Computed properties of Cu4ScInAl2Se8 (Amm2)

This crystal was modelled from Cu2TlAlSe4 (I-42m) by replacing Tl by Sc, then replacing 50% of the Sc by In in an ordered pattern.

r2SCAN: meta-GGA DFT (VASP), gave the structure
HSE06: hybrid DFT (VASP), at the r2SCAN geometry
PBEsol: plane-wave DFT (VASP), relaxed for itself
PET-MAD-S 1.6: machine-learned potential, relaxed for itself

Computing times, on virtual CPUs of a shared Intel Xeon server
Method | k-points | One run
r2SCAN (VASP) | 4×4×3 | not given
r2SCAN (GPAW) | 4×4×3 | 9.3 min on 8 CPUs
PBEsol (VASP) | 4×4×3 | not given
LAK (VASP) | 4×4×3 | not given
OFR2 (VASP) | 4×4×3 | not given
r2SCANh (VASP) | 2×2×2 | not given
HSE06 (VASP) | 2×2×2 | not given
PET-MAD-S 1.6 | n/a | under 1 s on 1 CPU
One run is the wall time to compute the 16-atom cell from scratch, at fixed geometry with those k-points, plus any analysis of its bands, orbitals and charges, which differs between methods.

The crystal is orthorhombic, Amm2 (No. 38), with a = 8.098 Å, b = 8.097 Å, c = 11.195 Å. Its sites are Al 2a (0, 0, 0.4986), 2b (1/2, 0, 0.0013); Cu 8f (0.251, 1/4, 0.2501); Se 4d (0, 0.267, 0.1333), 4e (1/2, 0.236, 0.1297), 4c (0.235, 0, 0.3690), 4c (0.266, 0, 0.8679); In 2a (0, 0, 0.0011); Sc 2b (1/2, 0, 0.4988). Sc has 4 Se at 2.59 Å; Al has 4 Se at 2.39 to 2.42 Å; In has 4 Se at 2.62 Å.

At 0 K, PET-MAD-S 1.6 finds no imaginary vibration in a supercell of 64 atoms.

Property | r2SCAN | HSE06 | PBEsol | PET-MAD-S 1.6
Band gap (eV) | 0.72 | 1.50 | 0.37 | n/a
Formation energy (eV/atom) | −0.802 | n/a | −0.634 | −0.797
Volume per atom (Å³) | 22.94 | n/a | 22.54 | 22.93
Bulk modulus (GPa) | n/a | n/a | n/a | 64
Harmonic-mean electron mass (m_e) | 0.156 | n/a | 0.095 | n/a
Harmonic-mean hole mass (m_e) | 0.40 | n/a | 0.23 | n/a

In r2SCAN the gap is direct in this ordered cell; the valence edge is mainly Cu d and Se p.